Crystal record: Cu2AsBr (R3m)

This crystal was built from Hg2AsBr (R3m; itself made from HgTe by substitution) by replacing Hg by Cd, then replacing Cd by Cu.

How was it computed?
We optimised the atoms and lattice with plane-wave LDA in VASP, keeping the symmetry. For comparison we relaxed it with the machine-learned potential MACE-MPA-0 and PBEsol (Quantum ESPRESSO).

Computing times, on virtual CPUs of a shared server
Method | k-points | One run
LDA (VASP) | 10×10×10 | not given
PBEsol (Quantum ESPRESSO) | 10×10×10 | 75 s on 6 CPUs
r2SCAN+rVV10 (VASP) | 10×10×10 | not given
MACE-MPA-0 | n/a | under 1 s on 1 CPU
One run is the wall time to compute the 4-atom cell from scratch, at fixed geometry with those k-points, plus any analysis of its bands, orbitals and charges, which differs between methods.

The cell's proportions changed by 27% as it relaxed. A machine-learned potential finds that this structure, once disturbed, distorts and gains at least 28 meV per atom. The density of states is a broadened average over interpolated bands, and can be 20% or more from the value at the Fermi level itself. The formation energy's elemental references include the Br2 molecule. The Fermi velocity is from interpolated bands, which at times puts it 10 to 20% too low.

Where are the atoms?
The crystal is trigonal (R3m). Its primitive cell in extended XYZ format, in Å:
4
Lattice="-1.7625 -3.0528 0 1.7625 -3.0528 0 -1.7625 1.0176 7.1145" pbc="T T T"
As 0 -4.07 1.071
Br 0 -2.035 4.619
Cu 0 -2.035 7.016
Cu 0 -4.07 3.302

What is known of its stability?
At 0 K, LDA finds no imaginary vibration at the zone centre, though MACE-MPA-0 finds almost no stiffness against one strain.

What does the calculation predict?
Formation energy (eV/atom): LDA gives −0.057, MACE-MPA-0 gives −0.054
Volume per atom (Å³): LDA gives 19.14, MACE-MPA-0 gives 22.03, PBEsol gives 19.69
Density of states at E_F (states/eV per atom): LDA gives 0.34, PBEsol gives 0.34
Highest phonon at Γ (cm⁻¹): LDA gives 290, MACE-MPA-0 gives 208
Mean Fermi velocity (10⁵ m/s): LDA gives 5.2, PBEsol gives 5.1

It has no band gap in LDA, and the states at the Fermi level are mainly Cu d and As p.